Relaxed structures: ScSeO

In ScSeO, a fraction x of the Sc atoms was replaced by La. Every composition used one cell of 12 atoms with 4 of these sites, and the atoms and the lattice relaxed.

ScSeO (Cmce), relaxed in r2SCAN (our DFT code):
{"group": "Cmce", "cell": {"a": 12.039, "b": 5.581, "c": 5.534}, "sites": [["O", "8e", 0.25, 0.2338, 0.75], ["Sc", "8d", 0.1754, 0, 0], ["Se", "8f", 0, 0.1478, 0.3474]]}

ScSeO (Cmce), relaxed in PBEsol (our DFT code):
{"group": "Cmce", "cell": {"a": 11.981, "b": 5.515, "c": 5.491}, "sites": [["O", "8e", 0.25, 0.2372, 0.75], ["Sc", "8d", 0.1757, 0, 0], ["Se", "8f", 0, 0.1524, 0.3446]]}

ScSeO (Cmce), relaxed in r2SCAN+D3(BJ)-ATM (our DFT code):
{"group": "Cmce", "cell": {"a": 11.978, "b": 5.562, "c": 5.519}, "sites": [["O", "8e", 0.25, 0.2342, 0.75], ["Sc", "8d", 0.1751, 0, 0], ["Se", "8f", 0, 0.1482, 0.3474]]}

ScSeO (Cmce), relaxed in HSE06 (our DFT code):
{"group": "Cmce", "cell": {"a": 12.023, "b": 5.57, "c": 5.52}, "sites": [["O", "8e", 0.25, 0.2333, 0.75], ["Sc", "8d", 0.1753, 0, 0], ["Se", "8f", 0, 0.147, 0.3482]]}

ScSeO (Cmce), relaxed in HISS (our DFT code):
{"group": "Cmce", "cell": {"a": 11.978, "b": 5.572, "c": 5.516}, "sites": [["O", "8e", 0.25, 0.233, 0.75], ["Sc", "8d", 0.175, 0, 0], ["Se", "8f", 0, 0.1449, 0.35]]}

ScSeO (Cmce), relaxed in LDA (CP2K):
{"group": "Cmce", "cell": {"a": 11.876, "b": 5.466, "c": 5.444}, "sites": [["O", "8e", 0.25, 0.2379, 0.75], ["Sc", "8d", 0.1757, 0, 0], ["Se", "8f", 0, 0.1538, 0.3433]]}

LaSc3Se4O4 (C2), unstable to distortion according to a learned potential, relaxed in PBEsol (our DFT code):
{"group": "C2", "cell": {"a": 5.636, "b": 12.408, "c": 5.649, "beta": 90.18}, "sites": [["La", "2a", 0, 0.8388, 0], ["O", "4c", 0.2273, 0.2436, 0.2565], ["O", "4c", 0.2495, 0.244, 0.74], ["Sc", "2a", 0, 0.1733, 0], ["Sc", "2b", 0, 0.3126, 0.5], ["Sc", "2b", 0, 0.6725, 0.5], ["Se", "4c", 0.1313, 0.5102, 0.8335], ["Se", "4c", 0.1706, 0.0037, 0.6283]]}

LaSc3Se4O4 (C2), unstable to distortion according to a learned potential, relaxed in HSE06 (our DFT code):
{"group": "C2", "cell": {"a": 5.656, "b": 12.526, "c": 5.711, "beta": 90.34}, "sites": [["La", "2a", 0, 0.839, 0], ["O", "4c", 0.2229, 0.2442, 0.2541], ["O", "4c", 0.2474, 0.7439, 0.2637], ["Sc", "2a", 0, 0.1733, 0], ["Sc", "2b", 0, 0.3107, 0.5], ["Sc", "2b", 0, 0.6716, 0.5], ["Se", "4c", 0.1319, 0.5137, 0.8417], ["Se", "4c", 0.1676, 0.0009, 0.6247]]}

LaScSe2O2 (Aea2), unstable to distortion according to a learned potential, relaxed in PBEsol (our DFT code):
{"group": "Aea2", "cell": {"a": 5.754, "b": 5.793, "c": 12.81}, "sites": [["La", "4a", 0, 0, 0.8301], ["O", "8b", 0.2271, 0.2186, 0.24], ["Sc", "4a", 0, 0, 0.1662], ["Se", "8b", 0.1488, 0.3546, 0.0119]]}

LaScSe2O2 (Aea2), unstable to distortion according to a learned potential, relaxed in r2SCAN+D3(BJ)-ATM (our DFT code):
{"group": "Aea2", "cell": {"a": 5.846, "b": 5.933, "c": 12.791}, "sites": [["La", "4a", 0, 0, 0.8283], ["O", "8b", 0.2078, 0.1986, 0.2436], ["Sc", "4a", 0, 0, 0.1614], ["Se", "8b", 0.1453, 0.36, 0.0116]]}

LaScSe2O2 (Aea2), unstable to distortion according to a learned potential, relaxed in HSE06 (our DFT code):
{"group": "Aea2", "cell": {"a": 5.854, "b": 5.953, "c": 12.847}, "sites": [["La", "4a", 0, 0, 0.8273], ["O", "8b", 0.2029, 0.1942, 0.2446], ["Sc", "4a", 0, 0, 0.1609], ["Se", "8b", 0.1447, 0.361, 0.0113]]}

LaScSe2O2 (Aea2), unstable to distortion according to a learned potential, relaxed in HISS (our DFT code):
{"group": "Aea2", "cell": {"a": 5.854, "b": 5.95, "c": 12.806}, "sites": [["La", "4a", 0, 0, 0.8278], ["O", "8b", 0.2033, 0.1946, 0.2444], ["Sc", "4a", 0, 0, 0.1612], ["Se", "8b", 0.143, 0.3625, 0.0112]]}

LaScSe2O2 (Aea2), unstable to distortion according to a learned potential, relaxed in LDA (CP2K):
{"group": "Aea2", "cell": {"a": 5.706, "b": 5.735, "c": 12.752}, "sites": [["La", "4a", 0, 0, 0.831], ["O", "8b", 0.2335, 0.2255, 0.2382], ["Sc", "4a", 0, 0, 0.1674], ["Se", "8b", 0.15, 0.3529, 0.0126]]}

La3ScSe4O4 (C2), relaxed in PBEsol (our DFT code):
{"group": "C2", "cell": {"a": 5.888, "b": 13.202, "c": 5.874, "beta": 90.01}, "sites": [["La", "2a", 0, 0.1661, 0], ["La", "2a", 0, 0.8423, 0], ["La", "2b", 0, 0.6704, 0.5], ["O", "4c", 0.2289, 0.2554, 0.2605], ["O", "4c", 0.2431, 0.2565, 0.7416], ["Sc", "2b", 0, 0.3189, 0.5], ["Se", "4c", 0.122, 0.4958, 0.8346], ["Se", "4c", 0.1658, 0.9933, 0.6216]]}

La3ScSe4O4 (C2), relaxed in HSE06 (our DFT code):
{"group": "C2", "cell": {"a": 5.938, "b": 13.315, "c": 5.932, "beta": 90.02}, "sites": [["La", "2a", 0, 0.1668, 0], ["La", "2a", 0, 0.8422, 0], ["La", "2b", 0, 0.6699, 0.5], ["O", "4c", 0.227, 0.2549, 0.2629], ["O", "4c", 0.2442, 0.2564, 0.741], ["Sc", "2b", 0, 0.316, 0.5], ["Se", "4c", 0.1229, 0.4974, 0.8422], ["Se", "4c", 0.1587, 0.9938, 0.6221]]}

LaSeO (Cmce), relaxed in r2SCAN+D3(BJ)-ATM (our DFT code):
{"group": "Cmce", "cell": {"a": 13.554, "b": 6.07, "c": 6.065}, "sites": [["La", "8d", 0.1663, 0, 0], ["O", "8e", 0.25, 0.2434, 0.75], ["Se", "8f", 0, 0.1386, 0.3609]]}

LaSeO (Cmce), relaxed in HSE06 (our DFT code):
{"group": "Cmce", "cell": {"a": 13.62, "b": 6.062, "c": 6.056}, "sites": [["La", "8d", 0.1668, 0, 0], ["O", "8e", 0.25, 0.2435, 0.75], ["Se", "8f", 0, 0.1383, 0.3612]]}

LaSeO (Cmce), relaxed in LDA (CP2K):
{"group": "Cmce", "cell": {"a": 13.459, "b": 5.98, "c": 5.975}, "sites": [["La", "8d", 0.1656, 0, 0], ["O", "8e", 0.25, 0.2449, 0.75], ["Se", "8f", 0, 0.1424, 0.3572]]}
